Relaxed structures: AuInSb

Films of AuInSb with (110) faces were cut to different thicknesses. Each has the bulk's composition, and bare surfaces. Indices refer to the conventional cell of the ordered crystal (F-43m). The in-plane lattice was held at the bulk's, and all atoms relaxed.

AuInSb (F-43m), relaxed in WC (SIESTA):
{"group": "F-43m", "cell": {"a": 6.729}, "sites": [["Au", "4a", 0, 0, 0], ["In", "4c", 0.25, 0.25, 0.25], ["Sb", "4d", 0.25, 0.25, 0.75]]}

The (110) surface of AuInSb (F-43m), 4.7 Å film, relaxed in r2SCAN (our DFT code):
6
Lattice="6.7183 0 0 0 4.7506 0 0 0 15.356" pbc="T T F"
In 4.996 0 6.286
Sb 1.76 0 6.42
Au 3.321 2.375 6.804
Au 6.68 0 8.552
Sb 5.12 2.375 8.936
In 1.637 2.375 9.07

The (110) surface of AuInSb (F-43m), 4.7 Å film, relaxed in PBEsol (our DFT code):
6
Lattice="6.6661 0 0 0 4.7136 0 0 0 15.356" pbc="T T F"
In 4.963 0 6.313
Sb 1.741 0 6.432
Au 3.296 2.357 6.782
Au 6.629 0 8.574
Sb 5.074 2.357 8.924
In 1.63 2.357 9.043

The (110) surface of AuInSb (F-43m), 4.7 Å film, relaxed in WC (SIESTA):
6
Lattice="6.7289 0 0 0 4.758 0 0 0 15.356" pbc="T T F"
In 5.021 0 6.305
Sb 1.74 0 6.403
Au 3.333 2.379 6.73
Au 6.698 0 8.626
Sb 5.104 2.379 8.953
In 1.656 2.379 9.051

The (110) surface of AuInSb (F-43m), 7.1 Å film, relaxed in r2SCAN (our DFT code):
9
Lattice="6.7183 0 0 0 4.7506 0 0 0 17.7121" pbc="T T F"
Sb 1.718 0 6.374
In 5.052 0 6.374
Au 3.308 2.375 6.756
Au 0.054 0 8.856
In 1.549 2.375 8.856
Sb 5.114 2.375 8.856
Au 3.308 2.375 10.956
Sb 1.718 0 11.338
In 5.052 0 11.338

The (110) surface of AuInSb (F-43m), 7.1 Å film, relaxed in PBEsol (our DFT code):
9
Lattice="6.6661 0 0 0 4.7136 0 0 0 17.7121" pbc="T T F"
Sb 1.701 0 6.4
In 5.013 0 6.402
Au 3.285 2.357 6.744
Au 0.049 0 8.856
In 1.551 2.357 8.856
Sb 5.067 2.357 8.856
Au 3.285 2.357 10.969
Sb 1.701 0 11.312
In 5.013 0 11.31

The (110) surface of AuInSb (F-43m), 7.1 Å film, relaxed in WC (SIESTA):
9
Lattice="6.7289 0 0 0 4.758 0 0 0 17.7121" pbc="T T F"
Sb 1.68 0 6.361
In 5.073 0 6.362
Au 3.32 2.379 6.681
Au 0.06 0 8.856
In 1.59 2.379 8.856
Sb 5.118 2.379 8.856
Au 3.32 2.379 11.031
Sb 1.68 0 11.351
In 5.073 0 11.35

The (110) surface of AuInSb (F-43m), 9.4 Å film, relaxed in r2SCAN (our DFT code):
12
Lattice="6.7183 0 0 0 4.7506 0 0 0 20.0681" pbc="T T F"
In 5.017 0 6.147
Sb 1.747 0 6.566
Au 3.243 2.375 6.818
Sb 5.165 2.375 8.793
Au 0.027 0 8.878
In 1.597 2.375 9.008
In 4.956 0 11.06
Au 3.386 2.375 11.19
Sb 1.806 0 11.276
Au 6.602 0 13.251
Sb 5.106 2.375 13.502
In 1.658 2.375 13.921

The (110) surface of AuInSb (F-43m), 9.4 Å film, relaxed in PBEsol (our DFT code):
12
Lattice="6.6661 0 0 0 4.7136 0 0 0 20.0681" pbc="T T F"
In 4.982 0 6.319
Sb 1.668 0 6.491
Au 3.236 2.357 6.755
Sb 5.102 2.357 8.812
Au 0.05 0 8.87
In 1.627 2.357 8.971
In 4.96 0 11.097
Au 3.383 2.357 11.198
Sb 1.769 0 11.256
Au 6.569 0 13.313
Sb 5.001 2.357 13.577
In 1.649 2.357 13.749

The (110) surface of AuInSb (F-43m), 9.4 Å film, relaxed in WC (SIESTA):
12
Lattice="6.7289 0 0 0 4.758 0 0 0 20.0681" pbc="T T F"
In 5.037 0 6.303
Sb 1.647 0 6.404
Au 3.243 2.379 6.682
Au 0.084 0 8.838
Sb 5.146 2.379 8.777
In 1.666 2.379 8.978
In 5.03 0 11.09
Au 3.448 2.379 11.23
Sb 1.782 0 11.291
Au 6.607 0 13.386
Sb 5.011 2.379 13.664
In 1.673 2.379 13.765

The (110) surface of AuInSb (F-43m), 11.8 Å film, relaxed in r2SCAN (our DFT code):
15
Lattice="6.7183 0 0 0 4.7506 0 0 0 22.4242" pbc="T T F"
In 4.99 0 6.27
Sb 1.67 0 6.461
Au 3.281 2.375 6.746
Au 6.717 0 8.803
Sb 5.109 2.375 8.832
In 1.613 2.375 8.922
Sb 1.803 0 11.212
In 5.113 0 11.212
Au 3.428 2.375 11.212
In 1.613 2.375 13.502
Au 6.717 0 13.621
Sb 5.109 2.375 13.593
Au 3.281 2.375 15.678
Sb 1.67 0 15.963
In 4.99 0 16.155

The (110) surface of AuInSb (F-43m), 11.8 Å film, relaxed in PBEsol (our DFT code):
15
Lattice="6.6661 0 0 0 4.7136 0 0 0 22.4242" pbc="T T F"
In 4.959 0 6.33
Sb 1.655 0 6.482
Au 3.25 2.357 6.745
Au 0.003 0 8.815
Sb 5.059 2.357 8.839
In 1.612 2.357 8.942
Sb 1.771 0 11.212
In 5.073 0 11.212
Au 3.409 2.357 11.212
In 1.612 2.357 13.482
Au 0.003 0 13.609
Sb 5.059 2.357 13.585
Au 3.25 2.357 15.679
Sb 1.655 0 15.942
In 4.959 0 16.094

The (110) surface of AuInSb (F-43m), 11.8 Å film, relaxed in WC (SIESTA):
15
Lattice="6.7289 0 0 0 4.758 0 0 0 22.4242" pbc="T T F"
In 5.014 0 6.29
Sb 1.633 0 6.401
Au 3.259 2.379 6.663
Au 0.02 0 8.803
Sb 5.104 2.379 8.795
In 1.635 2.379 8.93
Sb 1.796 0 11.212
In 5.139 0 11.212
Au 3.473 2.379 11.212
In 1.635 2.379 13.494
Au 0.02 0 13.622
Sb 5.104 2.379 13.629
Au 3.259 2.379 15.761
Sb 1.633 0 16.023
In 5.014 0 16.134
